Computed properties of CoNi3Se2S2 (Cmm2)

This crystal was built from CoNi3Se4 (P-43m) by making a 1 + 1 superlattice of Se and S (001) planes (on the ordered crystal's own axes).

The geometry is from PBEsol (VASP, 450 eV cutoff) under symmetry constraints. Values from the machine-learned potential PET-OMat-S follow a separate relaxation.

Computing times, on virtual CPUs of a shared AMD EPYC server
Method | k-points | One run
PBEsol (VASP) | 8×8×8 | not given
MGGAC (VASP) | 8×8×8 | not given
r2SCAN+rVV10 (our DFT code) | 8×8×8 | 1.8 min on 2 CPUs
HSE06 (VASP) | 4×4×4 | not given
PET-OMat-S | n/a | under 1 s on 1 CPU
PBEsol+DMFT (w2dynamics) | 8×8×8 | not given
One run is the wall time to compute the 8-atom cell from scratch, at fixed geometry with those k-points, plus any analysis of its bands, orbitals and charges, which differs between methods. DMFT's k-points and times are for primitive cells, which can have fewer atoms, and one run covers its bands and all the iterations of its loop.

The formation energy's elemental references include the S8 molecule. The anisotropy is the energy with the spins across an axis, as a mean over such directions, less that with them along it. Here that axis is the orthorhombic axis of 7.35 Å. It is the spin-orbit part alone, with no dipolar or shape energy, for a perfectly ordered crystal at 0 K, from the magnetic force theorem on a finer k-mesh than the one listed (in the first method, 13×13×13). In tests on 17 metals, PBEsol gave the measured sign for 16, but came within a factor of two for only 10. A semiconductor whose gap it closes can get the wrong sign, as MnTe did. Bulk CoNi3Se2S2 (1 + 1 superlattice) was computed with parallel spins. At its relaxed geometry under PBEsol, one antiparallel start ends about 65 meV per magnetic atom higher, and no other order was tried.

The crystal is orthorhombic (Cmm2). Its primitive cell in POSCAR format:
CoNi3Se2S2
1.0
5.1185 0.0759 0
0.0759 5.1185 0
0 0 5.1069
Co Ni S Se
1 3 2 2
Direct
0.5 0.5 0.5006
0.5 0 0.4867
0.5 0.5 0.0067
0 0.5 0.4867
0.7398 0.7398 0.2507
0.2602 0.2602 0.2507
0.2303 0.7697 0.7589
0.7697 0.2303 0.7589

At 0 K, PBEsol in our DFT code finds no imaginary vibration at the zone centre.

Formation energy (eV/atom): PBEsol gives −0.361, PET-OMat-S gives −0.308
Spin moment per atom (μB): PBEsol gives 0.18
Volume per atom (Å³): PBEsol gives 16.72, PET-OMat-S gives 17.90
Magnetocrystalline anisotropy (positive for an easy axis), in meV/atom: PBEsol gives 0.001

It has no band gap in PBEsol. The hybrid HSE06 in our DFT code has no result, as its electronic state failed the program's own checks. Dynamical mean-field theory (PBEsol+DMFT in w2dynamics; U = 7.3 eV and J = 0.88 eV on Co d; U = 8.5 eV and J = 0.93 eV on Ni d; a static U of 3 eV on S p and 3 eV on Se p) describes the paramagnet at 600 K. Such results depend on U and J, and some true Mott insulators stay metals. The paramagnet is a Fermi liquid. It has a mass enhancement of 1.4 and no large unscreened d moment.